Relaxed structures: La2PdO4

In La2PdO4 at 2 GPa, every Pd atom was replaced by Ni, Cu or Pt. Each began in the structure of La2PdO4, and the atoms and the lattice relaxed at 2 GPa within its symmetry.

La2PdO4 (I4/mmm), at 2 GPa, relaxed in PBE (Quantum ESPRESSO):
{"group": "I4/mmm", "cell": {"a": 4.083, "c": 12.544}, "sites": [["La", "4e", 0, 0, 0.349], ["O", "4c", 0, 0.5, 0], ["O", "4d", 0, 0.5, 0.25], ["Pd", "2a", 0, 0, 0]]}

La2PdO4 (I4/mmm), at 2 GPa, relaxed in LAK (VASP):
{"group": "I4/mmm", "cell": {"a": 4.108, "c": 12.616}, "sites": [["La", "4e", 0, 0, 0.349], ["O", "4c", 0, 0.5, 0], ["O", "4d", 0, 0.5, 0.25], ["Pd", "2a", 0, 0, 0]]}

La2PdO4 (I4/mmm), at 2 GPa, relaxed in revPBE (SIESTA):
{"group": "I4/mmm", "cell": {"a": 4.107, "c": 12.604}, "sites": [["La", "4e", 0, 0, 0.3493], ["O", "4c", 0, 0.5, 0], ["O", "4d", 0, 0.5, 0.25], ["Pd", "2a", 0, 0, 0]]}

La2NiO4 (I4/mmm), at 2 GPa, spin-polarized, relaxed in PBE (Quantum ESPRESSO):
{"group": "I4/mmm", "cell": {"a": 3.965, "c": 12.706}, "sites": [["La", "4e", 0, 0, 0.3513], ["Ni", "2a", 0, 0, 0], ["O", "4c", 0, 0.5, 0], ["O", "4d", 0, 0.5, 0.25]]}

La2NiO4 (I4/mmm), at 2 GPa, spin-polarized, relaxed in revPBE (SIESTA):
{"group": "I4/mmm", "cell": {"a": 3.998, "c": 12.707}, "sites": [["La", "4e", 0, 0, 0.3516], ["Ni", "2a", 0, 0, 0], ["O", "4c", 0, 0.5, 0], ["O", "4d", 0, 0.5, 0.25]]}

La2CuO4 (I4/mmm), at 2 GPa, relaxed in PBE (Quantum ESPRESSO):
{"group": "I4/mmm", "cell": {"a": 4.003, "c": 12.593}, "sites": [["Cu", "2a", 0, 0, 0], ["La", "4e", 0, 0, 0.3512], ["O", "4c", 0, 0.5, 0], ["O", "4d", 0, 0.5, 0.25]]}

La2CuO4 (I4/mmm), at 2 GPa, relaxed in revPBE (SIESTA):
{"group": "I4/mmm", "cell": {"a": 4.041, "c": 12.604}, "sites": [["Cu", "2a", 0, 0, 0], ["La", "4e", 0, 0, 0.3519], ["O", "4c", 0, 0.5, 0], ["O", "4d", 0, 0.5, 0.25]]}

La2PtO4 (I4/mmm), at 2 GPa, relaxed in PBE (Quantum ESPRESSO):
{"group": "I4/mmm", "cell": {"a": 4.074, "c": 12.68}, "sites": [["La", "4e", 0, 0, 0.3477], ["O", "4c", 0, 0.5, 0], ["O", "4d", 0, 0.5, 0.25], ["Pt", "2a", 0, 0, 0]]}

La2PtO4 (I4/mmm), at 2 GPa, relaxed in LAK (VASP):
{"group": "I4/mmm", "cell": {"a": 4.102, "c": 12.748}, "sites": [["La", "4e", 0, 0, 0.3476], ["O", "4c", 0, 0.5, 0], ["O", "4d", 0, 0.5, 0.25], ["Pt", "2a", 0, 0, 0]]}

La2PtO4 (I4/mmm), at 2 GPa, relaxed in revPBE (SIESTA):
{"group": "I4/mmm", "cell": {"a": 4.102, "c": 12.742}, "sites": [["La", "4e", 0, 0, 0.3479], ["O", "4c", 0, 0.5, 0], ["O", "4d", 0, 0.5, 0.25], ["Pt", "2a", 0, 0, 0]]}
